Relaxed structures: CaTiF6

In CaTiF6, every F atom was replaced by H, Cl or Br. Each began in the structure of CaTiF6, and the atoms and the lattice relaxed within its symmetry.

CaTiF6 (R-3m), relaxed in r2SCAN+D3(BJ) (our DFT code):
{"group": "R-3m", "cell": {"a": 6.93, "c": 6.856}, "sites": [["Ca", "3a", 0, 0, 0], ["F", "18h", 0.0872, 0.5436, 0.3318], ["Ti", "3b", 0, 0, 0.5]]}

CaTiF6 (R-3m), relaxed in WC (SIESTA):
{"group": "R-3m", "cell": {"a": 6.96, "c": 6.87}, "sites": [["Ca", "3a", 0, 0, 0], ["F", "18h", 0.0878, 0.5439, 0.3324], ["Ti", "3b", 0, 0, 0.5]]}

CaTiH6 (R-3m), unstable to distortion according to a learned potential, relaxed in PBEsol (our DFT code) (doubtful: it relaxed to a cell whose proportions differ from the given one's by over 8%):
{"group": "R-3m", "cell": {"a": 5.985, "c": 6.623}, "sites": [["Ca", "3a", 0, 0, 0], ["H", "18h", 0.0998, 0.5499, 0.3705], ["Ti", "3b", 0, 0, 0.5]]}

CaTiH6 (R-3m), unstable to distortion according to a learned potential, relaxed in r2SCAN (our DFT code):
{"group": "R-3m", "cell": {"a": 6.377, "c": 6.585}, "sites": [["Ca", "3a", 0, 0, 0], ["H", "18h", 0.0978, 0.5489, 0.3564], ["Ti", "3b", 0, 0, 0.5]]}

CaTiH6 (R-3m), unstable to distortion according to a learned potential, relaxed in r2SCAN+D3(BJ) (our DFT code):
{"group": "R-3m", "cell": {"a": 6.281, "c": 6.557}, "sites": [["Ca", "3a", 0, 0, 0], ["H", "18h", 0.0969, 0.5484, 0.3586], ["Ti", "3b", 0, 0, 0.5]]}

CaTiH6 (R-3m), unstable to distortion according to a learned potential, relaxed in WC (SIESTA) (doubtful: it relaxed to a cell whose proportions differ from the given one's by over 8%):
{"group": "R-3m", "cell": {"a": 5.982, "c": 6.599}, "sites": [["Ca", "3a", 0, 0, 0], ["H", "18h", 0.0986, 0.5493, 0.37], ["Ti", "3b", 0, 0, 0.5]]}

CaTiCl6 (R-3m), relaxed in PBEsol (our DFT code):
{"group": "R-3m", "cell": {"a": 12.221, "c": 6.695}, "sites": [["Ca", "3a", 0, 0, 0], ["Cl", "18h", 0.0893, 0.1786, 0.7061], ["Ti", "3b", 0, 0, 0.5]]}

CaTiCl6 (R-3m), relaxed in r2SCAN (our DFT code):
{"group": "R-3m", "cell": {"a": 11.948, "c": 6.78}, "sites": [["Ca", "3a", 0, 0, 0], ["Cl", "18h", 0.0917, 0.1835, 0.7053], ["Ti", "3b", 0, 0, 0.5]]}

CaTiCl6 (R-3m), relaxed in r2SCAN+D3(BJ) (our DFT code) (doubtful: it relaxed to a cell whose proportions differ from the given one's by over 8%):
{"group": "R-3m", "cell": {"a": 11.408, "c": 6.786}, "sites": [["Ca", "3a", 0, 0, 0], ["Cl", "18h", 0.0958, 0.1916, 0.7045], ["Ti", "3b", 0, 0, 0.5]]}

CaTiCl6 (R-3m), relaxed in WC (SIESTA) (doubtful: it relaxed to a cell whose proportions differ from the given one's by over 8%):
{"group": "R-3m", "cell": {"a": 11.468, "c": 6.764}, "sites": [["Ca", "3a", 0, 0, 0], ["Cl", "18h", 0.0953, 0.1905, 0.7043], ["Ti", "3b", 0, 0, 0.5]]}
